Computed properties of BiGa2AlP4 (Pm)

BiGa2AlP4 was derived from InGa2AlSb4 (Pm; itself made from AlSb by substitution) by replacing Sb by P, then replacing In by Bi.

PBE: plane-wave DFT (VASP), gave the structure
PET-OMat-S: machine-learned potential, relaxed for itself

Computing times, on virtual CPUs of a shared server
Method | k-points | One run
PBE (VASP) | 5×9×5 | 3.1 min on 1 CPU
r2SCAN (VASP) | 5×9×5 | 4.7 min on 2 CPUs
PET-OMat-S | n/a | under 1 s on 1 CPU
One run is the wall time to compute the 8-atom cell from scratch, at fixed geometry with those k-points, plus any analysis of its bands, orbitals and charges, which differs between methods.

The density of states is a broadened average over interpolated bands, and can be 20% or more from the value at the Fermi level itself. The formation energy's elemental references include orthorhombic P.

data_BiGa2AlP4
_symmetry_space_group_name_H-M 'Pm'
_symmetry_Int_Tables_number 6
_cell_length_a 6.82
_cell_length_b 3.925
_cell_length_c 6.974
_cell_angle_alpha 90
_cell_angle_beta 95.27
_cell_angle_gamma 90
loop_
_atom_site_label
_atom_site_fract_x
_atom_site_fract_y
_atom_site_fract_z
Al1 0.0132 0.5 0.8375
Ga1 0.9891 0 0.3566
Ga2 0.5033 0 0.6606
Bi1 0.4785 0.5 0.13
P1 0.0714 0.5 0.1878
P2 0.6323 0 0.3562
P3 0.1463 0 0.6882
P4 0.6655 0.5 0.783

Method | Formation energy (eV/atom) | Volume per atom (Å³) | Bulk modulus (GPa) | Density of states at E_F (states/eV per atom)
PBE | −0.194 | 23.24 | n/a | 0.09
PET-OMat-S | −0.188 | 23.18 | 51 | n/a

It has no band gap in PBE.

At 0 K, PET-OMat-S finds no imaginary vibration in a supercell of 64 atoms.